Sc2HfZr3Al6 (C2)

This crystal was modelled from ScZr2Al3 (Imma) by replacing 25% of the Zr by Hf in an ordered pattern, then rearranging the Hf and Zr atoms into a pattern of space group C2.

Structure relaxed by r2SCAN in our DFT code. Also run on that structure: the hybrid HSE06 (our DFT code). Relaxed separately: PBEsol (our DFT code).

Computing times, on virtual CPUs of a shared AMD EPYC server
Method | k-points | One run
r2SCAN (our DFT code) | 5×5×5 | 4.3 min on 2 CPUs
r2SCAN (VASP) | 5×5×5 | not given
PBEsol (our DFT code) | 5×5×5 | 2.6 min on 2 CPUs
HSE06 (our DFT code) | 5×5×5 | 2.4 min on 16 CPUs
One run is the wall time to compute the 24-atom cell from scratch, at fixed geometry with those k-points, plus any analysis of its bands, orbitals and charges, which differs between methods.

HSE06 tends to make a metal's bands too wide and its moments too large, so a GGA is often nearer to measurement. The density of states is a broadened average over interpolated bands, and can be 20% or more from the value at the Fermi level itself. In r2SCAN another ordering, of space group Imm2, lies 3 meV/atom lower.

data_Sc2HfZr3Al6
_symmetry_space_group_name_H-M 'C2'
_symmetry_Int_Tables_number 5
_cell_length_a 9.37
_cell_length_b 12.853
_cell_length_c 8.572
_cell_angle_alpha 90
_cell_angle_beta 117.22
_cell_angle_gamma 90
loop_
_atom_site_label
_atom_site_fract_x
_atom_site_fract_y
_atom_site_fract_z
Al1 0.2498 0.2491 0.3722
Al2 0.2506 0.7504 0.1227
Al3 0.2477 0.0836 0.6237
Al4 0.2484 0.0835 0.1242
Al5 0.2513 0.4156 0.6282
Al6 0.2516 0.4135 0.1234
Sc1 0 0.5823 0.5
Sc2 0 0.5818 0
Sc3 0.0036 0.4166 0.2512
Hf1 0 0.2491 0
Zr1 0 0.2489 0.5
Zr2 0.0039 0.7498 0.2506
Zr3 0 0.9172 0.5
Hf2 0 0.9163 0
Zr4 0.0004 0.0816 0.2476

Property | r2SCAN | HSE06 | PBEsol
Formation energy (eV/atom) | −0.466 | n/a | −0.438
Volume per atom (Å³) | 19.13 | n/a | 18.69
Density of states within 0.4 eV of E_F (states/eV per atom) | 0.70 | 0.57 | 0.76

It has no band gap in r2SCAN, and the states at the Fermi level are mainly Zr d and Sc d. It has none in HSE06 either.